Ti2NbIr2Ni (Pmma)

The starting structure is that of NbIr (Pmma), with the Ir on one of its sites replaced by Ni, and the Nb on one of its sites replaced by Ti.

Method
VASP relaxed the atoms and the lattice in PBE, with PBE PAW potentials (Ti_pv, Ni_pv, Nb_pv, Ir), a 520 eV cutoff, Gaussian smearing of 0.1 eV and 2×9×6 k-points along the computed cell's own vectors. The spins are collinear and spin–orbit coupling is left out, so no moment has an orbital part. An atom's moment is the part within a sphere round it, so the atoms' moments needn't add up to the cell's.

Computing times, on virtual CPUs of a shared Intel Xeon server
Method | k-points | Work | Runs | Total CPU time
PBE (VASP) | 2×9×6 | 1 cell of 12 atoms, relaxed | 6 | 13 h
A total includes any relaxation, mostly from another method's geometry, and further runs for band edges, spin states, other properties or references, whose cells and meshes can differ.

The PBE formation energy is against the pure elements, each relaxed by the same method, and has no fitted corrections. In a test on known compounds, such values lay typically 0.05 eV per atom from measured enthalpies, and over 0.18 in one case of ten. It doesn't show whether the crystal is stable against other compounds.

Structure
The crystal is orthorhombic, Pmma (No. 51), with a = 13.429 Å, b = 2.915 Å, c = 4.577 Å. These and the sites are of the conventional cell, and the computed one has 12 atoms.

Element | Site | Position | Spin moment in PBE (μB)
Ti | 4i | 0.0920, 0, 0.7396 | 0.00
Ni | 2f | 1/4, 1/2, 0.6305 | 0.00
Nb | 2e | 1/4, 0, 0.1587 | 0.00
Ir | 4j | 0.0755, 1/2, 0.2518 | 0.00

Results
Net spin moment of the 12-atom cell: PBE gives 0.00 μB
Formation energy: PBE gives −0.613 eV/atom
Volume: PBE gives 14.93 Å³ per atom

In PBE the state given has no atom with a moment of 0.1 μB or more, and no gap or one of under 0.1 eV. Its spins started with sizes of 1.5 μB on Ni. The crystal was first relaxed from a start with parallel spins, and two other patterns of signs were then tried at that geometry. Both ended with much the same moments as the first. An order that wasn't tried may lie lower. The relaxation kept the symmetry of the atoms and their starting spins. Any distortions of under 0.02 Å were then averaged out.